Crystal record: B5P2AsSb2 (C2)

The starting structure is that of BP (F-43m), with 2/5 of the P replaced by Sb and 1/5 of the P replaced by As in one ordered arrangement.

We optimised the atoms and lattice with plane-wave r2SCAN in our DFT code, keeping the symmetry. We then ran the hybrid HSE06 (our DFT code) on the result. For comparison we relaxed it with PBEsol (our DFT code).

Computing times, on virtual CPUs of a shared AMD EPYC server
Method | k-points | One run
r2SCAN (our DFT code) | 6×6×4 | 56 s on 1 CPU
r2SCAN (VASP) | 6×6×4 | not given
PBEsol (our DFT code) | 6×6×4 | 34 s on 1 CPU
SCAN (VASP) | 6×6×4 | not given
HSE06 (our DFT code) | 3×3×2 | 40 s on 1 CPU
HISS (our DFT code) | 3×3×2 | 50 s on 1 CPU
HSE06 (VASP) | 3×3×2 | not given
One run is the wall time to compute the 10-atom cell from scratch, at fixed geometry with those k-points, plus any analysis of its bands, orbitals and charges, which differs between methods. Semilocal runs correct the energies, forces and stresses of HSE06 (our DFT code), HISS (our DFT code) and HSE06 (VASP) for a coarse k-mesh, and a single run's time leaves them out.

Spin-orbit coupling is left out of the properties listed below, though the crystal holds Sb. The formation energy's elemental references include orthorhombic P. The hardness isn't simulated, but is estimated as 0.151 times the shear modulus, by Teter's empirical rule. In tests on known covalent crystals, that was typically within 20% of the measured hardness, and at times 50% off. It leaves out the hardening of real samples by alloying, dopants and other defects. The HSE06 k-mesh is coarse, which can put its gap about 0.1 eV off.

The crystal is monoclinic (C2). Its primitive cell in POSCAR format:
B5P2AsSb2
1.0
5.43 -2.4331 -0.0044
5.43 2.4331 -0.0044
-5.4343 0 5.4401
B P As Sb
5 2 1 2
Direct
0.3873 0.0122 0.7761
0.2578 0.7422 0
0.9878 0.6127 0.2239
0.8054 0.4374 0.4244
0.5626 0.1946 0.5756
0.6522 0.7505 0.3074
0.2495 0.3478 0.6926
0.4453 0.5547 0.5
0.8567 0.9545 0.1042
0.0455 0.1433 0.8958

At 0 K, PBEsol finds no imaginary vibration at the zone centre.

Band gap (eV): r2SCAN gives 1.23, HSE06 gives 1.69, PBEsol gives 0.98
Formation energy (eV/atom): r2SCAN gives −0.027, PBEsol gives 0.013
Volume per atom (Å³): r2SCAN gives 14.36, PBEsol gives 14.17
Bulk modulus (GPa): PBEsol gives 135
Vickers hardness estimate (GPa): PBEsol gives 18.1

In r2SCAN the gap is indirect.